Relaxed structures: TiSi2O6

In TiSi2O6 at 12 GPa, every Ti atom was replaced by Zr, Sn or Hf. Each began in the structure of TiSi2O6, and the atoms and the lattice relaxed at 12 GPa within its symmetry.

HfSi2O6 (C222), at 12 GPa, relaxed in PBE (GPAW) (doubtful):
{"group": "C222", "cell": {"a": 4.766, "b": 9.197, "c": 5.868}, "sites": [["Hf", "2b", 0, 0.5, 0], ["O", "4h", 0, 0.294, 0.5], ["O", "8l", 0.2176, 0.1082, 0.17], ["Si", "4k", 0.25, 0.25, 0.3299]]}
